Monoclinic InBiSb2Se2Te4 from first principles

InBiSb2Se2Te4 was built from BiSbSeTe2 (Pm; itself made from Sb2Te3 by substitution) by replacing 50% of the Bi by In in an ordered pattern.

PBE: plane-wave DFT (VASP), gave the structure
HSE06@PBE: hybrid DFT (GPAW), at the PBE geometry
PET-MAD-S 1.6+D3(BJ): machine-learned potential, relaxed for itself

Computing times, on virtual CPUs of a shared server
Method | k-points | One run
PBE (VASP) | 6×4×3 | not given
r2SCAN (VASP) | 6×4×3 | not given
HSE06@PBE (GPAW) | 4×2×2 | 2.6 min on 4 CPUs
PET-MAD-S 1.6+D3(BJ) | n/a | under 1 s on 1 CPU
One run is the wall time to compute the 10-atom cell from scratch, at fixed geometry with those k-points, plus any analysis of its bands, orbitals and charges, which differs between methods.

Spin-orbit coupling is left out of the properties listed below, though the crystal holds Bi and Te.

Property | Method and value
Band gap (eV) | PBE gives 0.13, HSE06@PBE gives 0.42
Formation energy (eV/atom) | PBE gives −0.233, PET-MAD-S 1.6+D3(BJ) gives −0.308
Volume per atom (Å³) | PBE gives 33.26, PET-MAD-S 1.6+D3(BJ) gives 30.97
Bulk modulus (GPa) | PET-MAD-S 1.6+D3(BJ) gives 30

Local-orbital PBE in the program SIESTA has no result, as its relaxation didn't settle in 14 steps.

At 0 K, PET-MAD-S 1.6+D3(BJ) finds no imaginary vibration in a supercell of 80 atoms. Its PBE energy of mixing from BiSbSeTe2 and InSbSeTe2 in the Pm structure is +3 meV/atom.

Monoclinic, Pm (No. 6), with a = 7.399 Å, b = 4.275 Å, c = 10.694 Å, β = 100.5°
Se 1a (0.250, 0, 0.6745), 1a (0.014, 0, 0.0028)
Sb 1a (0.598, 0, 0.8006), 1b (0.899, 1/2, 0.1883)
Te 1a (0.765, 0, 0.3403), 1b (0.720, 1/2, 0.6415), 1b (0.268, 1/2, 0.3403), 1b (0.497, 1/2, 0.0064)
In 1a (0.373, 0, 0.1779)
Bi 1b (0.116, 1/2, 0.8275)